Computed properties of Nb6Ta5Ti (Immm)

This crystal was modelled from Nb6Mo5Al (Immm) by replacing Al by Ti, then replacing Mo by Ta.

The geometry is from r2SCAN (VASP, 450 eV cutoff) under symmetry constraints. Values from PBEsol (VASP) and the machine-learned potential MACE-MPA-0 follow a separate relaxation.

Computing times, on virtual CPUs of a shared AMD EPYC server
Method | k-points | One run
r2SCAN (VASP) | 7×7×7 | not given
r2SCAN (GPAW) | 7×7×7 | 25 min on 8 CPUs
PBEsol (VASP) | 7×7×7 | not given
rMS-RPBEl (VASP) | 7×7×7 | not given
MACE-MPA-0 | n/a | under 1 s on 1 CPU
One run is the wall time to compute the 12-atom cell from scratch, at fixed geometry with those k-points, plus any analysis of its bands, orbitals and charges, which differs between methods.

The density of states is a broadened average over interpolated bands, and can be 20% or more from the value at the Fermi level itself.

The crystal is orthorhombic (Immm). Its primitive cell in fractional coordinates:
a, b, c = 4.653, 6.604, 8.094 Å; α, β, γ = 114.08°, 106.71°, 90°
Ti 0.5 0.5 0
Nb 0 0.2478 0
Nb 0 0.7522 0
Nb 0.6677 0.9184 0.3353
Nb 0.3323 0.0816 0.6647
Nb 0.6677 0.417 0.3353
Nb 0.3323 0.583 0.6647
Ta 0.5 0 0
Ta 0.8335 0.8335 0.667
Ta 0.1665 0.1665 0.333
Ta 0.1642 0.6642 0.3283
Ta 0.8358 0.3358 0.6717

Property | Method and value
Formation energy (eV/atom) | r2SCAN gives 0.018, PBEsol gives 0.011, MACE-MPA-0 gives 0.009
Volume per atom (Å³) | r2SCAN gives 17.96, PBEsol gives 17.47, MACE-MPA-0 gives 18.16
Bulk modulus (GPa) | MACE-MPA-0 gives 160
Density of states within 0.4 eV of E_F (states/eV per atom) | r2SCAN gives 1.41, PBEsol gives 1.45

It has no band gap in r2SCAN, and the states at the Fermi level are mainly Nb d and Ta d.

At 0 K, MACE-MPA-0 finds no imaginary vibration in a supercell of 48 atoms.